Relaxed structures: Mg10GeBi

Biaxial strain was applied to Mg10GeBi in the (001) plane. Positive strain is tensile. Indices refer to the conventional cell of the ordered crystal (C2). The atoms and the rest of the lattice relaxed, so that the only stress is the imposed one.

Mg10GeBi (C2), +0.8% biaxial strain in the (001) plane, relaxed in PBE (GPAW):
{"group": "C2", "cell": {"a": 11.083, "b": 5.532, "c": 9.523, "beta": 108.44}, "sites": [["Bi", "2b", 0, 0.5026, 0.5], ["Ge", "2a", 0, 0.9967, 0], ["Mg", "4c", 0.0006, 0.0053, 0.6811], ["Mg", "4c", 0.0048, 0.502, 0.843], ["Mg", "4c", 0.2399, 0.8334, 0.2402], ["Mg", "4c", 0.2461, 0.3212, 0.0798], ["Mg", "4c", 0.2489, 0.8385, 0.5837]]}

Mg10GeBi (C2), +1.6% biaxial strain in the (001) plane, relaxed in PBE (GPAW):
{"group": "C2", "cell": {"a": 11.171, "b": 5.576, "c": 9.475, "beta": 109.09}, "sites": [["Bi", "2b", 0, 0.503, 0.5], ["Ge", "2a", 0, 0.9969, 0], ["Mg", "4c", 0.0012, 0.0077, 0.6824], ["Mg", "4c", 0.0049, 0.5052, 0.8422], ["Mg", "4c", 0.2393, 0.8317, 0.2401], ["Mg", "4c", 0.2441, 0.318, 0.0797], ["Mg", "4c", 0.2484, 0.8374, 0.5831]]}

Mg10GeBi (C2), +2.4% biaxial strain in the (001) plane, relaxed in PBE (GPAW):
{"group": "C2", "cell": {"a": 11.26, "b": 5.62, "c": 9.435, "beta": 109.68}, "sites": [["Bi", "2b", 0, 0.5034, 0.5], ["Ge", "2a", 0, 0.996, 0], ["Mg", "4c", 0.0018, 0.0102, 0.6835], ["Mg", "4c", 0.0049, 0.5085, 0.8415], ["Mg", "4c", 0.2389, 0.83, 0.24], ["Mg", "4c", 0.2422, 0.3149, 0.0794], ["Mg", "4c", 0.2479, 0.8367, 0.5824]]}

Mg10GeBi (C2), +2.4% biaxial strain in the (001) plane, other dimensions held, relaxed in PBE (GPAW):
{"group": "C2", "cell": {"a": 11.259, "b": 5.62, "c": 9.588, "beta": 108.26}, "sites": [["Bi", "2b", 0, 0.5054, 0.5], ["Ge", "2a", 0, 0.9931, 0], ["Mg", "4c", 0.001, 0.0071, 0.6823], ["Mg", "4c", 0.0054, 0.504, 0.8427], ["Mg", "4c", 0.2395, 0.8326, 0.2401], ["Mg", "4c", 0.2446, 0.3195, 0.0796], ["Mg", "4c", 0.249, 0.8375, 0.5833]]}
